Relaxed structures: BeGeSb2

In BeGeSb2, one Ge atom in 10 was replaced by Si, Ga or Pb. All runs used one cell of 40 atoms, in which the atoms and the lattice relaxed.

BeGeSb2 (I-42d), relaxed in r2SCAN+rVV10:
{"group": "I-42d", "cell": {"a": 5.846, "c": 11.744}, "sites": [["Be", "4a", 0, 0, 0], ["Ge", "4b", 0, 0, 0.5], ["Sb", "8d", 0.2199, 0.25, 0.125]]}

BeGeSb2 (I-42d), relaxed in CAM-B3LYP:
{"group": "I-42d", "cell": {"a": 5.86, "c": 11.757}, "sites": [["Be", "4a", 0, 0, 0], ["Ge", "4b", 0, 0, 0.5], ["Sb", "8d", 0.2226, 0.25, 0.125]]}

Si substituting for Ge in BeGeSb2 (I-42d), 1 in 10, relaxed in r2SCAN:
{"group": "I-4", "cell": {"a": 13.109, "c": 11.775}, "sites": [["Be", "2b", 0, 0, 0.5], ["Be", "2c", 0, 0.5, 0.25], ["Be", "8g", 0.0997, 0.1997, 0.7509], ["Be", "8g", 0.1003, 0.7004, 0], ["Ge", "2d", 0, 0.5, 0.75], ["Ge", "8g", 0.0995, 0.1996, 0.2492], ["Ge", "8g", 0.0996, 0.6999, 0.5001], ["Sb", "8g", 0.0378, 0.3561, 0.1248], ["Sb", "8g", 0.0434, 0.8409, 0.8776], ["Sb", "8g", 0.0561, 0.8619, 0.3749], ["Sb", "8g", 0.0623, 0.3438, 0.6256], ["Sb", "8g", 0.2387, 0.7556, 0.1255], ["Si", "2a", 0, 0, 0]]}

Si substituting for Ge in BeGeSb2 (I-42d), 1 in 10, relaxed in PBEsol:
{"group": "I-4", "cell": {"a": 13.027, "c": 11.717}, "sites": [["Be", "2b", 0, 0, 0.5], ["Be", "2c", 0, 0.5, 0.25], ["Be", "8g", 0.0996, 0.1996, 0.751], ["Be", "8g", 0.1004, 0.7005, 0], ["Ge", "2d", 0, 0.5, 0.75], ["Ge", "8g", 0.0994, 0.1996, 0.2492], ["Ge", "8g", 0.0996, 0.6999, 0.5001], ["Sb", "8g", 0.0367, 0.3567, 0.1247], ["Sb", "8g", 0.0429, 0.8399, 0.8777], ["Sb", "8g", 0.0567, 0.863, 0.3749], ["Sb", "8g", 0.0634, 0.3432, 0.6256], ["Sb", "8g", 0.2376, 0.7562, 0.1255], ["Si", "2a", 0, 0, 0]]}

Si substituting for Ge in BeGeSb2 (I-42d), 1 in 10, relaxed in CAM-B3LYP:
{"group": "I-4", "cell": {"a": 13.09, "c": 11.742}, "sites": [["Be", "2b", 0, 0, 0.5], ["Be", "2c", 0, 0.5, 0.25], ["Be", "8g", 0.0998, 0.1997, 0.7508], ["Be", "8g", 0.1002, 0.7004, 0], ["Ge", "2d", 0, 0.5, 0.75], ["Ge", "8g", 0.0996, 0.1997, 0.2493], ["Ge", "8g", 0.0996, 0.6999, 0.5002], ["Sb", "8g", 0.0388, 0.3557, 0.1248], ["Sb", "8g", 0.0439, 0.8416, 0.8773], ["Sb", "8g", 0.0556, 0.861, 0.3749], ["Sb", "8g", 0.0614, 0.3443, 0.6255], ["Sb", "8g", 0.2395, 0.7552, 0.1254], ["Si", "2a", 0, 0, 0]]}

Si substituting for Ge in BeGeSb2 (I-42d), 1 in 10, relaxed in HSE06:
{"group": "I-4", "cell": {"a": 13.074, "c": 11.739}, "sites": [["Be", "2b", 0, 0, 0.5], ["Be", "2c", 0, 0.5, 0.25], ["Be", "8g", 0.0997, 0.1996, 0.7509], ["Be", "8g", 0.1003, 0.7005, 0], ["Ge", "2d", 0, 0.5, 0.75], ["Ge", "8g", 0.0995, 0.1996, 0.2492], ["Ge", "8g", 0.0996, 0.6999, 0.5001], ["Sb", "8g", 0.0377, 0.3562, 0.1248], ["Sb", "8g", 0.0433, 0.8408, 0.8776], ["Sb", "8g", 0.0562, 0.8621, 0.3749], ["Sb", "8g", 0.0625, 0.3437, 0.6256], ["Sb", "8g", 0.2386, 0.7557, 0.1255], ["Si", "2a", 0, 0, 0]]}

Ga substituting for Ge in BeGeSb2 (I-42d), 1 in 10, relaxed in r2SCAN:
{"group": "I-4", "cell": {"a": 13.119, "c": 11.772}, "sites": [["Be", "2b", 0, 0, 0.5], ["Be", "2c", 0, 0.5, 0.25], ["Be", "8g", 0.0988, 0.7001, 0.999], ["Be", "8g", 0.0988, 0.2009, 0.75], ["Ga", "2a", 0, 0, 0], ["Ge", "2d", 0, 0.5, 0.75], ["Ge", "8g", 0.1006, 0.7003, 0.4999], ["Ge", "8g", 0.1018, 0.1989, 0.2499], ["Sb", "8g", 0.0386, 0.3554, 0.1256], ["Sb", "8g", 0.0434, 0.8389, 0.8758], ["Sb", "8g", 0.0557, 0.862, 0.3743], ["Sb", "8g", 0.0619, 0.3444, 0.624], ["Sb", "8g", 0.2367, 0.7564, 0.1243]]}

Ga substituting for Ge in BeGeSb2 (I-42d), 1 in 10, relaxed in PBEsol:
{"group": "I-4", "cell": {"a": 13.036, "c": 11.71}, "sites": [["Be", "2b", 0, 0, 0.5], ["Be", "2c", 0, 0.5, 0.25], ["Be", "8g", 0.0986, 0.7, 0.9992], ["Be", "8g", 0.0989, 0.2009, 0.7499], ["Ga", "2a", 0, 0, 0], ["Ge", "2d", 0, 0.5, 0.75], ["Ge", "8g", 0.1007, 0.7004, 0.5], ["Ge", "8g", 0.1019, 0.1988, 0.2499], ["Sb", "8g", 0.0376, 0.3559, 0.1257], ["Sb", "8g", 0.0427, 0.8379, 0.876], ["Sb", "8g", 0.0562, 0.8631, 0.3742], ["Sb", "8g", 0.063, 0.3439, 0.6239], ["Sb", "8g", 0.2355, 0.757, 0.1243]]}

Ga substituting for Ge in BeGeSb2 (I-42d), 1 in 10, relaxed in HSE06:
{"group": "I-4", "cell": {"a": 13.062, "c": 11.783}, "sites": [["Be", "2b", 0, 0, 0.5], ["Be", "2c", 0, 0.5, 0.25], ["Be", "8g", 0.0987, 0.7002, 0.9991], ["Be", "8g", 0.0988, 0.201, 0.7497], ["Ga", "2a", 0, 0, 0], ["Ge", "2d", 0, 0.5, 0.75], ["Ge", "8g", 0.1006, 0.7002, 0.4999], ["Ge", "8g", 0.1019, 0.1989, 0.2501], ["Sb", "8g", 0.0384, 0.3554, 0.1257], ["Sb", "8g", 0.0432, 0.8383, 0.8754], ["Sb", "8g", 0.0558, 0.8622, 0.3744], ["Sb", "8g", 0.0622, 0.3444, 0.6239], ["Sb", "8g", 0.2364, 0.7567, 0.1243]]}

Pb substituting for Ge in BeGeSb2 (I-42d), 1 in 10, relaxed in r2SCAN:
{"group": "I-4", "cell": {"a": 13.181, "c": 11.861}, "sites": [["Be", "2b", 0, 0, 0.5], ["Be", "2c", 0, 0.5, 0.25], ["Be", "8g", 0.0985, 0.698, 0], ["Be", "8g", 0.101, 0.202, 0.7463], ["Ge", "2d", 0, 0.5, 0.75], ["Ge", "8g", 0.1017, 0.7006, 0.4996], ["Ge", "8g", 0.102, 0.202, 0.2537], ["Pb", "2a", 0, 0, 0], ["Sb", "8g", 0.0395, 0.3554, 0.1258], ["Sb", "8g", 0.0471, 0.8274, 0.8644], ["Sb", "8g", 0.0555, 0.8618, 0.3755], ["Sb", "8g", 0.0602, 0.3453, 0.6222], ["Sb", "8g", 0.2355, 0.7574, 0.1229]]}

Pb substituting for Ge in BeGeSb2 (I-42d), 1 in 10, relaxed in PBEsol:
{"group": "I-4", "cell": {"a": 13.087, "c": 11.802}, "sites": [["Be", "2b", 0, 0, 0.5], ["Be", "2c", 0, 0.5, 0.25], ["Be", "8g", 0.0981, 0.6981, 0.0003], ["Be", "8g", 0.1015, 0.2021, 0.746], ["Ge", "2d", 0, 0.5, 0.75], ["Ge", "8g", 0.1017, 0.7006, 0.4997], ["Ge", "8g", 0.102, 0.2019, 0.2537], ["Pb", "2a", 0, 0, 0], ["Sb", "8g", 0.0384, 0.356, 0.1259], ["Sb", "8g", 0.0463, 0.8258, 0.8641], ["Sb", "8g", 0.0561, 0.8631, 0.3755], ["Sb", "8g", 0.0617, 0.3448, 0.6221], ["Sb", "8g", 0.234, 0.758, 0.1229]]}

Pb substituting for Ge in BeGeSb2 (I-42d), 1 in 10, relaxed in r2SCAN+rVV10:
{"group": "I-4", "cell": {"a": 13.128, "c": 11.812}, "sites": [["Be", "2b", 0, 0, 0.5], ["Be", "2c", 0, 0.5, 0.25], ["Be", "8g", 0.0984, 0.698, 0], ["Be", "8g", 0.1011, 0.202, 0.7462], ["Ge", "2d", 0, 0.5, 0.75], ["Ge", "8g", 0.1018, 0.7006, 0.4996], ["Ge", "8g", 0.102, 0.202, 0.2537], ["Pb", "2a", 0, 0, 0], ["Sb", "8g", 0.0394, 0.3554, 0.1258], ["Sb", "8g", 0.047, 0.8272, 0.8643], ["Sb", "8g", 0.0555, 0.8619, 0.3755], ["Sb", "8g", 0.0604, 0.3453, 0.6221], ["Sb", "8g", 0.2352, 0.7575, 0.1229]]}

Pb substituting for Ge in BeGeSb2 (I-42d), 1 in 10, relaxed in CAM-B3LYP:
{"group": "I-4", "cell": {"a": 13.162, "c": 11.821}, "sites": [["Be", "2b", 0, 0, 0.5], ["Be", "2c", 0, 0.5, 0.25], ["Be", "8g", 0.0989, 0.698, 0.9997], ["Be", "8g", 0.1005, 0.2018, 0.7468], ["Ge", "2d", 0, 0.5, 0.75], ["Ge", "8g", 0.1015, 0.7004, 0.4996], ["Ge", "8g", 0.1018, 0.2018, 0.2533], ["Pb", "2a", 0, 0, 0], ["Sb", "8g", 0.0402, 0.355, 0.1257], ["Sb", "8g", 0.0475, 0.8294, 0.8655], ["Sb", "8g", 0.0551, 0.8609, 0.3754], ["Sb", "8g", 0.0594, 0.3456, 0.6226], ["Sb", "8g", 0.2369, 0.7567, 0.1232]]}

Pb substituting for Ge in BeGeSb2 (I-42d), 1 in 10, relaxed in HSE06:
{"group": "I-4", "cell": {"a": 13.145, "c": 11.821}, "sites": [["Be", "2b", 0, 0, 0.5], ["Be", "2c", 0, 0.5, 0.25], ["Be", "8g", 0.0985, 0.698, 0], ["Be", "8g", 0.101, 0.2019, 0.7464], ["Ge", "2d", 0, 0.5, 0.75], ["Ge", "8g", 0.1017, 0.7006, 0.4996], ["Ge", "8g", 0.1019, 0.2019, 0.2535], ["Pb", "2a", 0, 0, 0], ["Sb", "8g", 0.0394, 0.3555, 0.1258], ["Sb", "8g", 0.0469, 0.8276, 0.8648], ["Sb", "8g", 0.0556, 0.862, 0.3754], ["Sb", "8g", 0.0604, 0.3452, 0.6224], ["Sb", "8g", 0.2355, 0.7574, 0.123]]}
